Relaxed structures: PVO4

Films of PVO4 with (100) faces were cut to different thicknesses. Each has the bulk's composition, and bare surfaces. Indices refer to the conventional cell of the ordered crystal (I-4). The in-plane lattice was held at the bulk's, and all atoms relaxed.

The (100) surface of PVO4 (I-4), 5.2 Å film, spin-polarized, relaxed in PBE (Quantum ESPRESSO):
12
Lattice="5.2342 0 0 0 7.6312 0 0 0 17.9076" pbc="T T F"
O 5.207 6.951 7.55
O 0.429 4.375 7.836
O 2.356 2.213 8.162
P 4.9 5.629 8.345
O 3.373 5.367 8.36
V 2.074 4.082 8.78
V 0.543 0.267 9.128
O 4.478 1.552 9.548
P 2.951 1.813 9.563
O 0.261 6.029 9.745
O 2.188 0.559 10.072
O 2.645 3.135 10.357

The (100) surface of PVO4 (I-4), 7.9 Å film, spin-polarized, relaxed in PBE (Quantum ESPRESSO):
18
Lattice="5.2342 0 0 0 7.6312 0 0 0 20.5291" pbc="T T F"
O 4.502 6.792 6.697
O 0.328 4.431 7.268
P 4.723 5.716 7.666
V 1.748 4.487 8.508
O 3.429 5.247 8.461
O 0.523 6.11 8.922
O 2.094 2.712 9.108
O 3.782 0.899 9.776
P 2.617 1.817 10.265
V 0 7.429 10.265
O 1.453 0.899 10.753
O 3.14 2.712 11.421
O 4.712 6.11 11.607
V 3.486 4.487 12.021
O 1.805 5.247 12.068
P 0.511 5.716 12.863
O 4.906 4.431 13.261
O 0.733 6.792 13.832

The (100) surface of PVO4 (I-4), 10.5 Å film, spin-polarized, relaxed in PBE (Quantum ESPRESSO):
24
Lattice="5.2342 0 0 0 7.6312 0 0 0 23.1506" pbc="T T F"
O 4.562 6.853 6.698
O 0.387 4.471 7.218
P 4.764 5.737 7.626
O 3.461 5.241 8.375
V 1.777 4.518 8.498
O 0.541 6.109 8.915
O 2.062 2.768 9.189
O 3.848 1.029 9.712
V 0.054 7.506 10.173
P 2.656 1.843 10.278
O 1.538 0.857 10.762
O 3.156 2.672 11.489
O 4.695 6.488 11.661
O 1.079 4.672 12.388
P 5.196 5.659 12.873
V 2.563 3.69 12.978
O 4.004 4.845 13.439
O 0.555 6.584 13.961
O 2.076 2.293 14.235
V 0.84 0.702 14.652
O 4.39 1.425 14.776
P 3.088 1.921 15.524
O 2.23 0.655 15.933
O 3.289 3.038 16.453
